Crystal record: NaSr2Fe2N3 (Cc)

This crystal was modelled from LiBa2Fe2N3 (C2/c) by replacing Li by Na, then replacing Ba by Sr.

Method
r2SCAN: meta-GGA DFT (VASP), gave the structure
HSE06: hybrid DFT (VASP), at the r2SCAN geometry

Computing times, on virtual CPUs of a shared Intel Xeon server
Method | k-points | One run
r2SCAN (VASP) | 5×5×4 | not given
r2SCAN (GPAW) | 5×5×4 | 22 min on 8 CPUs
HSE06 (VASP) | 3×3×2 | not given
PBEsol+DMFT (w2dynamics) | 6×6×6 | not given
One run is the wall time to compute the 16-atom cell from scratch, at fixed geometry with those k-points, plus any analysis of its bands, orbitals and charges, which differs between methods. DMFT's k-points and times are for primitive cells, which can have fewer atoms, and one run covers its bands and all the iterations of its loop.

To within 0.02 Å, the relaxed crystal has the higher symmetry C2/c. In a test of crystals so near a higher symmetry, about one in twenty had stopped over 1 meV per atom short of its minimum. Bulk NaSr2Fe2N3 was computed with one antiparallel order, which can lower its symmetry. At its relaxed geometry under PBEsol, the parallel order ends about 170 meV per magnetic atom higher, and no other order was tried. That test may not hold for r2SCAN, which finds much larger moments.

Structure
The crystal is monoclinic (Cc). Its primitive cell in POSCAR format:
NaSr2Fe2N3
1.0
3.2514 -5.7189 0.0347
3.2514 5.7189 0.0347
-0.1337 0 7.0322
Na N Fe Sr
2 6 4 4
Direct
0.8099 0.1901 0.75
0.1901 0.8099 0.25
0.4107 0.5894 0.75
0.5894 0.4107 0.25
0.0244 0.2944 0.0433
0.9756 0.7056 0.9567
0.7056 0.9756 0.4567
0.2944 0.0244 0.5433
0.8293 0.4184 0.1044
0.1707 0.5816 0.8956
0.5816 0.1707 0.3956
0.4184 0.8293 0.6044
0.1858 0.3121 0.3981
0.8141 0.6878 0.6019
0.6878 0.8141 0.1019
0.3121 0.1858 0.8981

Properties
Method | Band gap (eV) | Formation energy (eV/atom) | Volume per atom (Å³) | Harmonic-mean electron mass (m_e)
r2SCAN | 0.87 | −0.602 | 16.35 | 1.411
HSE06 | 1.68 | n/a | n/a | n/a

In r2SCAN the gap is indirect; the valence edge is mainly Fe d and N p. In GPAW, r2SCAN gives a formation energy of −0.549 eV/atom. PBEsol in the program VASP disagrees on the band gap, giving 0.23 eV. Dynamical mean-field theory (PBEsol+DMFT in w2dynamics; U = 7.2 eV and J = 0.82 eV on Fe d; a static U of 6 eV on N p) describes the paramagnet at 600 K. Such results depend on U and J, and some true Mott insulators stay metals. The paramagnet is a bad metal with frozen moments, and no quasiparticles at the Fermi level. It has unscreened d moments of up to 2.5 μB.

Stability
At 0 K, the machine-learned potential PET-OMat-S finds no imaginary vibration at the zone centre.